Relaxed structures: Hf4TiC2N3

Films of Hf4TiC2N3 were cut with (001) or (010) faces. Each has the bulk's composition, and bare surfaces. Indices refer to the conventional cell of the ordered crystal (Immm). The in-plane lattice was held at the bulk's, and all atoms relaxed.

Hf4TiC2N3 (Immm), relaxed in PBEsol:
{"group": "Immm", "cell": {"a": 3.184, "b": 4.502, "c": 15.881}, "sites": [["C", "4j", 0, 0.5, 0.1988], ["Hf", "4i", 0, 0, 0.199], ["Hf", "4i", 0, 0, 0.4014], ["N", "2d", 0, 0.5, 0], ["N", "4j", 0, 0.5, 0.4054], ["Ti", "2a", 0, 0, 0]]}

The (001) surface of Hf4TiC2N3 (Immm), 7.9 Å film, relaxed in r2SCAN:
10
Lattice="4.5302 0 0 0 3.2034 0 0 0 19.3205" pbc="T T F"
C 0 1.602 6.534
Hf 2.265 1.602 6.658
Hf 0 0 8.018
N 2.265 0 8.092
N 0 1.602 9.66
Ti 2.265 1.602 9.66
N 2.265 0 11.228
Hf 0 0 11.302
Hf 2.265 1.602 12.662
C 0 1.602 12.787

The (001) surface of Hf4TiC2N3 (Immm), 7.9 Å film, relaxed in PBEsol:
10
Lattice="4.5025 0 0 0 3.1838 0 0 0 19.3205" pbc="T T F"
C 0 1.592 6.541
Hf 2.251 1.592 6.679
Hf 0 0 8.041
N 2.251 0 8.115
N 0 1.592 9.66
Ti 2.251 1.592 9.66
N 2.251 0 11.205
Hf 0 0 11.28
Hf 2.251 1.592 12.642
C 0 1.592 12.78

The (010) surface of Hf4TiC2N3 (Immm), 9.0 Å film, relaxed in r2SCAN:
40
Lattice="15.9822 0 0 0 3.2034 0 0 0 19.7536" pbc="T T F"
C 3.216 0 6.414
C 12.766 0 6.414
N 0 0 6.498
N 6.503 0 6.562
N 9.48 0 6.562
Hf 1.606 1.602 6.564
Hf 4.852 1.602 6.55
Hf 11.13 1.602 6.55
Hf 14.376 1.602 6.564
Ti 7.991 1.602 6.769
N 1.542 1.602 8.645
N 14.44 1.602 8.645
C 4.816 1.602 8.7
N 7.991 1.602 8.749
C 11.166 1.602 8.7
Ti 0 0 8.79
Hf 3.209 0 8.763
Hf 6.403 0 8.838
Hf 9.579 0 8.838
Hf 12.773 0 8.763
Hf 1.588 1.602 10.915
Hf 14.394 1.602 10.915
N 0 0 11.005
Hf 4.782 1.602 10.99
Ti 7.991 1.602 10.963
Hf 11.2 1.602 10.99
C 3.175 0 11.054
N 6.449 0 11.108
N 9.533 0 11.108
C 12.807 0 11.054
Ti 0 0 12.984
Hf 3.139 0 13.203
Hf 6.385 0 13.19
Hf 9.597 0 13.19
Hf 12.843 0 13.203
N 1.489 1.602 13.192
N 14.494 1.602 13.192
C 4.775 1.602 13.34
N 7.991 1.602 13.255
C 11.208 1.602 13.34

The (010) surface of Hf4TiC2N3 (Immm), 9.0 Å film, relaxed in PBEsol:
40
Lattice="15.8814 0 0 0 3.1838 0 0 0 19.7536" pbc="T T F"
C 3.202 0 6.429
C 12.679 0 6.429
N 0 0 6.513
N 6.468 0 6.579
N 9.414 0 6.579
Hf 1.593 1.592 6.58
Hf 4.83 1.592 6.57
Hf 11.052 1.592 6.57
Hf 14.288 1.592 6.58
Ti 7.941 1.592 6.798
N 1.528 1.592 8.655
C 4.783 1.592 8.714
C 11.099 1.592 8.714
N 14.353 1.592 8.655
Ti 0 0 8.78
Hf 3.184 0 8.763
Hf 6.367 0 8.849
Hf 9.514 0 8.849
Hf 12.697 0 8.763
N 7.941 1.592 8.775
Hf 1.574 1.592 10.905
Hf 14.308 1.592 10.905
N 0 0 10.978
C 3.158 0 11.039
C 12.724 0 11.039
Hf 4.756 1.592 10.99
Ti 7.941 1.592 10.974
Hf 11.125 1.592 10.99
N 6.413 0 11.099
N 9.469 0 11.099
Ti 0 0 12.956
Hf 3.111 0 13.183
Hf 6.347 0 13.173
Hf 9.534 0 13.173
Hf 12.771 0 13.183
N 1.473 1.592 13.175
N 7.941 1.592 13.241
N 14.408 1.592 13.175
C 4.739 1.592 13.325
C 11.143 1.592 13.325
